Relaxed structures: GeSb2Se4

In GeSb2Se4, every Se atom was replaced by S or Te. Each began in the structure of GeSb2Se4, and the atoms and the lattice relaxed within its symmetry.

GeSb2Se4 (I-4m2), unstable to distortion according to a learned potential, relaxed in PBE (GPAW):
{"group": "I-4m2", "cell": {"a": 5.732, "c": 11.328}, "sites": [["Ge", "2a", 0, 0, 0], ["Sb", "2b", 0, 0, 0.5], ["Sb", "2d", 0, 0.5, 0.75], ["Se", "4e", 0, 0, 0.2477], ["Se", "4f", 0, 0.5, 0.0022]]}
